Crystal record: TlNiO2 (P63/mmc)

The starting structure is that of AgCoO2 (P63/mmc), with Co replaced by Ni, and Ag replaced by Tl.

Method
VASP relaxed the atoms and the lattice in PBE+U, with PBE PAW potentials (O, Ni_pv, Tl_d), a 520 eV cutoff, Gaussian smearing of 0.05 eV, U = 6.2 eV on Ni d and 8×8×1 k-points along the computed cell's own vectors. r2SCAN was run once at that geometry, with no U, from the same starting spins. The spins are collinear and spin–orbit coupling is left out, so no moment has an orbital part. An atom's moment is the part within a sphere round it, so the atoms' moments needn't add up to the cell's. In a test, such moments on V to Ni lay typically 0.2 to 0.4 μB from measured ordered moments. In a test, a search of spin orders like the one below ended with antiparallel spins for three in four known antiferromagnets, and with parallel ones for seven in eight ferromagnets.

Computing times, on virtual CPUs of a shared Intel Xeon server
Method | k-points | Work | Runs | Total CPU time
PBE+U (VASP) | 8×8×1 | 1 cell of 16 atoms, relaxed | 8 | 3.9 h
r2SCAN (VASP) | 8×8×1 | 1 cell of 16 atoms, fixed geometry | 1 | 43 min
A total includes any relaxation, mostly from another method's geometry, and further runs for band edges, spin states, other properties or references, whose cells and meshes can differ.

In a metal, r2SCAN tends to overstate moments. The PBE+U formation energy is against the pure elements, each relaxed by the same method but with no U on Ni. It includes the fitted corrections of Wang et al. (2021) that the Materials Project uses: −0.687 eV for each O and −2.541 eV for each Ni. In a test on known compounds, such values lay typically 0.05 eV per atom from measured enthalpies, and over 0.18 in one case of ten. It doesn't show whether the crystal is stable against other compounds.

Results
Net spin moment of the 16-atom cell: PBE+U gives 5.23 μB, r2SCAN gives 4.75 μB
Formation energy: PBE+U gives −0.787 eV/atom
Volume: PBE+U gives 13.97 Å³ per atom

In PBE+U the state given has parallel spins, and no gap or one of under 0.1 eV. Its spins started with sizes of 1 μB on Ni. The crystal was first relaxed from a start with parallel spins, and one other pattern of signs was then tried at that geometry. The first state is the one given. The other had antiparallel spins that cancel, and lay 59 meV per atom of Ni above it. An order that wasn't tried may lie lower. The relaxation kept the symmetry of the atoms and their starting spins. Any distortions of under 0.02 Å were then averaged out.

Structure
The crystal is hexagonal (P63/mmc). Its 16-atom cell in fractional coordinates:
a, b, c = 3.194, 3.194, 25.306 Å; α, β, γ = 90°, 90°, 120°
O 0 0 0.4142
O 0 0 0.5858
O 0 0 0.9142
O 0 0 0.0858
O 0.6667 0.3333 0.3357
O 0.3333 0.6667 0.6643
O 0.3333 0.6667 0.8357
O 0.6667 0.3333 0.1643
Ni 0.3333 0.6667 0.375
Ni 0.6667 0.3333 0.625
Ni 0.6667 0.3333 0.875
Ni 0.3333 0.6667 0.125
Tl 0 0 0.5
Tl 0 0 0
Tl 0.6667 0.3333 0.25
Tl 0.3333 0.6667 0.75

Spin moments in μB, in the same order of atoms:
PBE+U: −0.12 −0.12 −0.12 −0.12 −0.12 −0.12 −0.12 −0.12 1.72 1.72 1.72 1.72 −0.08 −0.08 −0.08 −0.08
r2SCAN: −0.07 −0.07 −0.07 −0.07 −0.07 −0.07 −0.07 −0.07 1.43 1.43 1.43 1.43 −0.05 −0.05 −0.06 −0.06